Computed properties of Sn6Pb5Si5 (P3m1)

Sn6Pb5Si5 was modelled from Sn6Ge5Si5 (P3m1; itself made from Ge by substitution) by replacing Ge by Pb.

Method
Structure relaxed by r2SCAN in the program VASP. Also run on that structure: the hybrid HSE06 (VASP). Relaxed separately: PBEsol (GPAW) and the machine-learned potential MACE-MPA-0.

Computing times, on virtual CPUs of a shared Intel Xeon server
Method | k-points | One run
r2SCAN (VASP) | 8×8×1 | not given
r2SCAN (GPAW) | 8×8×1 | 29 min on 8 CPUs
PBEsol (GPAW) | 8×8×1 | 2.3 min on 8 CPUs
HLE17 (VASP) | 8×8×1 | not given
TPSS (VASP) | 8×8×1 | not given
HSE06 (VASP) | 8×8×1 | not given
MACE-MPA-0 | n/a | under 1 s on 1 CPU
One run is the wall time to compute the 16-atom cell from scratch, at fixed geometry with those k-points, plus any analysis of its bands, orbitals and charges, which differs between methods. HSE06 (VASP) takes its exact exchange from every second k-point along each axis.

A machine-learned potential finds that this structure, once disturbed, distorts and gains at least 68 meV per atom. HSE06 tends to make a metal's bands too wide and its moments too large, so a GGA is often nearer to measurement. The density of states is a broadened average over interpolated bands, and can be 20% or more from the value at the Fermi level itself.

Structure
The crystal is trigonal (P3m1). Its primitive cell in extended XYZ format, in Å:
16
Lattice="2.2219 3.8484 0 -4.4438 0 0 0 0 29.7443" pbc="T T T"
Si 0 0 8.71
Si 0 0 1.664
Si -2.222 1.283 2.211
Si -2.222 1.283 19.798
Si -2.222 1.283 17.417
Pb 0 0 6.043
Pb 0 2.566 12.414
Pb 0 0 23.509
Pb 0 0 16.52
Pb 0 2.566 27.603
Sn 0 0 13.618
Sn -2.222 1.283 4.836
Sn 0 2.566 9.484
Sn 0 0 20.603
Sn 0 0 28.812
Sn 0 2.566 24.715

Stability
At 0 K, MACE-MPA-0 finds a vibration that is very soft or unstable. In r2SCAN it is unstable against its elements.

Properties
Formation energy (eV/atom): r2SCAN gives 0.288, PBEsol gives 0.293, MACE-MPA-0 gives 0.273
Volume per atom (Å³): r2SCAN gives 31.79, PBEsol gives 31.15, MACE-MPA-0 gives 32.06
Density of states within 0.4 eV of E_F (states/eV per atom): r2SCAN gives 0.22, HSE06 gives 0.17, PBEsol gives 0.27

It has no band gap in r2SCAN. It has none in HSE06 either.